Relaxed structures: TiMo2SnSe8

A uniaxial stress strained TiMo2SnSe8 along [001]. Positive strain is tensile. Indices refer to the conventional cell of the ordered crystal (C2/m). The atoms and the rest of the lattice relaxed, so that the only stress is the imposed one.

TiMo2SnSe8 (C2/m), -1% uniaxial strain along [001], relaxed in PBEsol:
{"group": "C2/m", "cell": {"a": 11.882, "b": 6.731, "c": 7.679, "beta": 120.08}, "sites": [["Mo", "4f", 0.25, 0.25, 0.5], ["Se", "4i", 0.2376, 0.5, 0.7366], ["Se", "4i", 0.2427, 0, 0.7425], ["Se", "8j", 0.0069, 0.2688, 0.2741], ["Sn", "2a", 0, 0, 0], ["Ti", "2c", 0, 0, 0.5]]}

TiMo2SnSe8 (C2/m), -2% uniaxial strain along [001], relaxed in PBEsol:
{"group": "C2/m", "cell": {"a": 11.882, "b": 6.741, "c": 7.601, "beta": 119.77}, "sites": [["Mo", "4f", 0.25, 0.25, 0.5], ["Se", "4i", 0.2381, 0.5, 0.7393], ["Se", "4i", 0.2419, 0, 0.7442], ["Se", "8j", 0.0078, 0.27, 0.2744], ["Sn", "2a", 0, 0, 0], ["Ti", "2c", 0, 0, 0.5]]}

TiMo2SnSe8 (C2/m), -3% uniaxial strain along [001], relaxed in PBEsol:
{"group": "C2/m", "cell": {"a": 11.882, "b": 6.752, "c": 7.524, "beta": 119.46}, "sites": [["Mo", "4f", 0.25, 0.25, 0.5], ["Se", "4i", 0.2385, 0.5, 0.7421], ["Se", "4i", 0.2411, 0, 0.7458], ["Se", "8j", 0.0086, 0.2713, 0.2747], ["Sn", "2a", 0, 0, 0], ["Ti", "2c", 0, 0, 0.5]]}

TiMo2SnSe8 (C2/m), -3% uniaxial strain along [001], other dimensions held, relaxed in PBEsol:
{"group": "C2/m", "cell": {"a": 11.792, "b": 6.722, "c": 7.524, "beta": 119.63}, "sites": [["Mo", "4f", 0.25, 0.25, 0.5], ["Se", "4i", 0.2374, 0.5, 0.7414], ["Se", "4i", 0.2425, 0, 0.7474], ["Se", "8j", 0.0068, 0.2715, 0.2727], ["Sn", "2a", 0, 0, 0], ["Ti", "2c", 0, 0, 0.5]]}
